Relaxed structures: Ta2HfS2Se4

Hydrostatic pressure was applied to Ta2HfS2Se4. The atoms and the lattice relaxed at each pressure.

Ta2HfS2Se4 (P3m1), at 1 GPa, relaxed in r2SCAN+D3(BJ) (VASP):
{"group": "P3m1", "cell": {"a": 3.456, "c": 19.266}, "sites": [["Hf", "1a", 0, 0, 0.654], ["S", "1b", "1/3", "2/3", 0.5728], ["S", "1b", "1/3", "2/3", 0.735], ["Se", "1a", 0, 0, 0.2461], ["Se", "1a", 0, 0, 0.4181], ["Se", "1b", "1/3", "2/3", 0.0871], ["Se", "1b", "1/3", "2/3", 0.9151], ["Ta", "1a", 0, 0, 0.001], ["Ta", "1b", "1/3", "2/3", 0.3323]]}

Ta2HfS2Se4 (P3m1), at 1 GPa, relaxed in rev-vdW-DF2 (VASP):
{"group": "P3m1", "cell": {"a": 3.453, "c": 19.202}, "sites": [["Hf", "1a", 0, 0, 0.6541], ["S", "1b", "1/3", "2/3", 0.5718], ["S", "1b", "1/3", "2/3", 0.7362], ["Se", "1a", 0, 0, 0.2451], ["Se", "1a", 0, 0, 0.42], ["Se", "1b", "1/3", "2/3", 0.088], ["Se", "1b", "1/3", "2/3", 0.9132], ["Ta", "1a", 0, 0, 0.0004], ["Ta", "1b", "1/3", "2/3", 0.3327]]}

Ta2HfS2Se4 (P3m1), at 2 GPa, relaxed in r2SCAN+D3(BJ) (VASP):
{"group": "P3m1", "cell": {"a": 3.443, "c": 19.021}, "sites": [["Hf", "1a", 0, 0, 0.6542], ["S", "1b", "1/3", "2/3", 0.572], ["S", "1b", "1/3", "2/3", 0.7363], ["Se", "1a", 0, 0, 0.2452], ["Se", "1a", 0, 0, 0.4194], ["Se", "1b", "1/3", "2/3", 0.0879], ["Se", "1b", "1/3", "2/3", 0.9136], ["Ta", "1a", 0, 0, 0.0006], ["Ta", "1b", "1/3", "2/3", 0.3325]]}

Ta2HfS2Se4 (P3m1), at 2 GPa, relaxed in rev-vdW-DF2 (VASP):
{"group": "P3m1", "cell": {"a": 3.44, "c": 18.935}, "sites": [["Hf", "1a", 0, 0, 0.6544], ["S", "1b", "1/3", "2/3", 0.5708], ["S", "1b", "1/3", "2/3", 0.7376], ["Se", "1a", 0, 0, 0.2439], ["Se", "1a", 0, 0, 0.4213], ["Se", "1b", "1/3", "2/3", 0.089], ["Se", "1b", "1/3", "2/3", 0.9116], ["Ta", "1a", 0, 0, 0], ["Ta", "1b", "1/3", "2/3", 0.3329]]}

Ta2HfS2Se4 (P3m1), at 3 GPa, relaxed in r2SCAN+D3(BJ) (VASP):
{"group": "P3m1", "cell": {"a": 3.432, "c": 18.819}, "sites": [["Hf", "1a", 0, 0, 0.6544], ["S", "1b", "1/3", "2/3", 0.5713], ["S", "1b", "1/3", "2/3", 0.7373], ["Se", "1a", 0, 0, 0.2442], ["Se", "1a", 0, 0, 0.4204], ["Se", "1b", "1/3", "2/3", 0.0886], ["Se", "1b", "1/3", "2/3", 0.9124], ["Ta", "1a", 0, 0, 0.0003], ["Ta", "1b", "1/3", "2/3", 0.3325]]}

Ta2HfS2Se4 (P3m1), at 3 GPa, relaxed in rev-vdW-DF2 (VASP):
{"group": "P3m1", "cell": {"a": 3.428, "c": 18.703}, "sites": [["Hf", "1a", 0, 0, 0.6546], ["S", "1b", "1/3", "2/3", 0.57], ["S", "1b", "1/3", "2/3", 0.7388], ["Se", "1a", 0, 0, 0.2429], ["Se", "1a", 0, 0, 0.4225], ["Se", "1b", "1/3", "2/3", 0.0898], ["Se", "1b", "1/3", "2/3", 0.9102], ["Ta", "1a", 0, 0, 0.9996], ["Ta", "1b", "1/3", "2/3", 0.333]]}

Ta2HfS2Se4 (P3m1), at 4 GPa, relaxed in r2SCAN+D3(BJ) (VASP):
{"group": "P3m1", "cell": {"a": 3.42, "c": 18.648}, "sites": [["Hf", "1a", 0, 0, 0.6545], ["S", "1b", "1/3", "2/3", 0.5705], ["S", "1b", "1/3", "2/3", 0.7381], ["Se", "1a", 0, 0, 0.2435], ["Se", "1a", 0, 0, 0.4214], ["Se", "1b", "1/3", "2/3", 0.0893], ["Se", "1b", "1/3", "2/3", 0.9114], ["Ta", "1a", 0, 0, 0.0001], ["Ta", "1b", "1/3", "2/3", 0.3327]]}

Ta2HfS2Se4 (P3m1), at 4 GPa, relaxed in rev-vdW-DF2 (VASP):
{"group": "P3m1", "cell": {"a": 3.417, "c": 18.523}, "sites": [["Hf", "1a", 0, 0, 0.6549], ["S", "1b", "1/3", "2/3", 0.5694], ["S", "1b", "1/3", "2/3", 0.7397], ["Se", "1a", 0, 0, 0.2422], ["Se", "1a", 0, 0, 0.4235], ["Se", "1b", "1/3", "2/3", 0.0904], ["Se", "1b", "1/3", "2/3", 0.9091], ["Ta", "1a", 0, 0, 0.9993], ["Ta", "1b", "1/3", "2/3", 0.3331]]}
